Relaxed structures: AlBNP

In AlBNP, every Al atom was replaced by Ga or In. Each began in the structure of AlBNP, and the atoms and the lattice relaxed within its symmetry.

GaBNP (Cm), unstable to distortion according to a learned potential, relaxed in PBEsol (VASP):
{"group": "Cm", "cell": {"a": 12.379, "b": 3.095, "c": 5.085, "beta": 99.56}, "sites": [["B", "2a", 0.0984, 0.5, 0.4201], ["B", "2a", 0.1211, 0, 0.9948], ["Ga", "2a", 0.2969, 0, 0.5003], ["Ga", "2a", 0.4428, 0.5, 0.9501], ["N", "2a", 0.1458, 0, 0.3054], ["N", "2a", 0.2944, 0.5, 0.7329], ["P", "2a", 0.1579, 0.5, 0.8062], ["P", "2a", 0.4427, 0, 0.2902]]}

InBNP (Cm), unstable to distortion according to a learned potential, relaxed in PBEsol (VASP):
{"group": "Cm", "cell": {"a": 14.117, "b": 3.019, "c": 5.011, "beta": 96.5}, "sites": [["B", "2a", 0.1031, 0.5, 0.425], ["B", "2a", 0.1225, 0, 0.9911], ["In", "2a", 0.2887, 0, 0.446], ["In", "2a", 0.4484, 0.5, 0.9061], ["N", "2a", 0.1327, 0, 0.2953], ["N", "2a", 0.2817, 0.5, 0.756], ["P", "2a", 0.1617, 0.5, 0.8048], ["P", "2a", 0.4613, 0, 0.3757]]}

GaBNP (Cm), held on the lattice of AlBNP, relaxed in PBEsol (VASP):
{"group": "Cm", "cell": {"a": 12.336, "b": 3.074, "c": 5.069, "beta": 100.17}, "sites": [["B", "2a", 0.0983, 0.5, 0.42], ["B", "2a", 0.121, 0, 0.9947], ["Ga", "2a", 0.2972, 0, 0.5], ["Ga", "2a", 0.4433, 0.5, 0.9487], ["N", "2a", 0.1454, 0, 0.3061], ["N", "2a", 0.2945, 0.5, 0.7335], ["P", "2a", 0.1582, 0.5, 0.8068], ["P", "2a", 0.4421, 0, 0.2902]]}
